Computed properties of Zr3TiSi4 (Cm)

Zr3TiSi4 was modelled from ZrSi (Cmcm) by replacing 25% of the Zr by Ti in an ordered pattern.

r2SCAN: meta-GGA DFT, gave the structure
HSE06: hybrid DFT, relaxed for itself
PBEsol: plane-wave DFT, relaxed for itself

Computing times, on virtual CPUs of a shared AMD EPYC server
Method | k-points | One run
r2SCAN | 7×7×7 | 2.2 min on 1 CPU
PBEsol | 7×7×7 | 81 s on 1 CPU
HSE06 | 6×6×6 | 74 s on 4 CPUs
One run is the wall time to compute the 8-atom cell from scratch, at fixed geometry with those k-points, plus any analysis of its bands, orbitals and charges, which differs between methods.

HSE06 tends to make a metal's bands too wide and its moments too large, so a GGA is often nearer to measurement. The density of states is a broadened average over interpolated bands, and can be 20% or more from the value at the Fermi level itself.

data_Zr3TiSi4
_symmetry_space_group_name_H-M 'Cm'
_symmetry_Int_Tables_number 8
_cell_length_a 7.44
_cell_length_b 7.448
_cell_length_c 5.246
_cell_angle_alpha 90
_cell_angle_beta 110.8
_cell_angle_gamma 90
loop_
_atom_site_label
_atom_site_fract_x
_atom_site_fract_y
_atom_site_fract_z
Si1 0.6677 0 0.1642
Si2 0.16 0 0.1496
Si3 0.0856 0.2519 0.8411
Ti1 0.8046 0 0.7156
Zr1 0.3014 0 0.7078
Zr2 0.4475 0.2495 0.2903

Property | Method and value
Formation energy (eV/atom) | r2SCAN gives −0.909, HSE06 gives −0.946, PBEsol gives −0.954
Volume per atom (Å³) | r2SCAN gives 16.99, HSE06 gives 16.80, PBEsol gives 16.64
Bulk modulus (GPa) | PBEsol gives 151
Density of states within 0.4 eV of E_F (states/eV per atom) | r2SCAN gives 0.36, HSE06 gives 0.29, PBEsol gives 0.38
Shear modulus (GPa) | PBEsol gives 97
Debye temperature from elasticity (K) | PBEsol gives 546

It has no band gap in r2SCAN, and the states at the Fermi level are mainly Zr d and Ti d. It has none in HSE06 either.

At 0 K, r2SCAN finds no imaginary vibration at the zone centre. Its r2SCAN energy of mixing from ZrSi and TiSi in the Cmcm structure is +31 meV/atom.